Pt4Ge3Si3 (P-6m2)

This crystal was modelled from Pt4Sn3Si3 (P-6m2; itself made from Pt2Sn3 by substitution) by replacing Sn by Ge.

Method
VASP relaxed the cell in PBE, with PBE PAW potentials (Si, Ge_d, Pt), a 500 eV cutoff, Gaussian smearing of 0.1 eV. A copy was also relaxed with the machine-learned potential PET-MAD-S 1.6.

Computing times, on virtual CPUs of a shared server
Method | k-points | One run
PBE (VASP) | 9×9×3 | 2.7 min on 1 CPU
PET-MAD-S 1.6 | n/a | under 1 s on 1 CPU
One run is the wall time to compute the 10-atom cell from scratch, at fixed geometry with those k-points, plus any analysis of its bands, orbitals and charges, which differs between methods.

The density of states is a broadened average over interpolated bands, and can be 20% or more from the value at the Fermi level itself.

Structure
data_Pt4Ge3Si3
_symmetry_space_group_name_H-M 'P-6m2'
_symmetry_Int_Tables_number 187
_cell_length_a 4.021
_cell_length_b 4.021
_cell_length_c 12.368
_cell_angle_alpha 90
_cell_angle_beta 90
_cell_angle_gamma 120
loop_
_atom_site_label
_atom_site_fract_x
_atom_site_fract_y
_atom_site_fract_z
Si1 0.6667 0.3333 0.1832
Si2 0 0 0.5
Ge1 0.3333 0.6667 0.3179
Ge2 0 0 0
Pt1 0.3333 0.6667 0.1128
Pt2 0.6667 0.3333 0.3906

Properties
Property | PBE | PET-MAD-S 1.6
Formation energy (eV/atom) | −0.417 | −0.432
Volume per atom (Å³) | 17.32 | 16.88
Density of states at E_F (states/eV per atom) | 0.36 | n/a

It has no band gap in PBE.

Stability
At 0 K, PET-MAD-S 1.6 finds almost no stiffness against one strain.